Relaxed structures: ScSbSeTe2

Sheets with different numbers of (0001) layers were taken from layered ScSbSeTe2, stacked as in the bulk. Indices refer to the conventional cell of the ordered crystal (R3m). Each sheet stands free in vacuum, and its atoms and in-plane lattice relaxed.

A sheet of ScSbSeTe2 (R3m), 1 layer, relaxed in PBE+D3(BJ) (VASP):
5
Lattice="4.0989 0 0 -2.0494 3.5497 0 0 0 20.0087" pbc="T T F"
Se 0 2.366 6.555
Sc 2.049 1.183 7.734
Te 0 0 9.648
Sb 0 2.366 11.721
Te 2.049 1.183 13.477

A sheet of ScSbSeTe2 (R3m), 2 layers, relaxed in PBE+D3(BJ) (VASP):
10
Lattice="4.0974 0 0 -2.0487 3.5485 0 0 0 29.7779" pbc="T T F"
Se 0 2.366 6.506
Sc 2.049 1.183 7.685
Te 0 0 9.598
Sb 0 2.366 11.674
Te 2.049 1.183 13.424
Se 0 0 16.376
Sc 0 2.366 17.566
Te 2.049 1.183 19.458
Sb 0 0 21.54
Te 0 2.366 23.291

A sheet of ScSbSeTe2 (R3m), 3 layers, relaxed in PBE+D3(BJ) (VASP):
15
Lattice="4.0858 0 0 -2.0429 3.5384 0 0 0 39.5471" pbc="T T F"
Se 0 2.359 6.46
Sc 2.043 1.179 7.649
Te 0 0 9.561
Sb 0 2.359 11.649
Te 2.043 1.179 13.404
Se 0 0 16.305
Sc 0 2.359 17.526
Te 2.043 1.179 19.397
Sb 0 0 21.51
Te 0 2.359 23.256
Se 2.043 1.179 26.149
Sc 0 0 27.366
Te 0 2.359 29.25
Sb 2.043 1.179 31.351
Te 0 0 33.111
